Computed properties of Mn3Co3C8 (R-3m)

This crystal was built from Mn3Co3O8 (R-3m; itself made from Co3O4 by substitution) by replacing O by C.

How was it computed?
PBE: plane-wave DFT (VASP), gave the structure

Computing times, on virtual CPUs of a shared server
Method | k-points | One run
PBE (VASP) | 7×7×7 | 2 min on 4 CPUs
One run is the wall time to compute the 14-atom cell from scratch, at fixed geometry with those k-points, plus any analysis of its bands, orbitals and charges, which differs between methods.

The cell's proportions changed by 24% as it relaxed. A machine-learned potential finds that this structure, once disturbed, distorts and gains at least 451 meV per atom. The density of states is a broadened average over interpolated bands, and can be 20% or more from the value at the Fermi level itself. The properties listed below are for a state with no moment on Co or Mn. The formation energy's elemental references include diamond-cubic C and antiferromagnetic fcc Mn.

Where are the atoms?
The crystal is trigonal (R-3m). Its primitive cell in extended XYZ format, in Å:
14
Lattice="0 3.0624 5.2521 -2.6521 -1.5312 5.2521 2.6521 -1.5312 5.2521" pbc="T T T"
C 1.376 -0.795 6.603
C 1.376 0.795 9.154
C 0 0 11.921
C 0 -1.589 9.154
C 0 0 3.835
C 0 1.589 6.603
C -1.376 0.795 9.154
C -1.376 -0.795 6.603
Mn 0 1.531 2.626
Mn -1.326 -0.766 2.626
Mn 1.326 -0.766 2.626
Co 0 0 0
Co 0 0 10.007
Co 0 0 5.749

What does the calculation predict?
Property | PBE
Formation energy (eV/atom) | 1.036
Volume per atom (Å³) | 9.14
Density of states within 0.4 eV of E_F (states/eV per atom) | 0.77

It has no band gap in PBE, and the states at the Fermi level are mainly Mn d and Co d.

What is known of its stability?
In PBE it is unstable against its elements.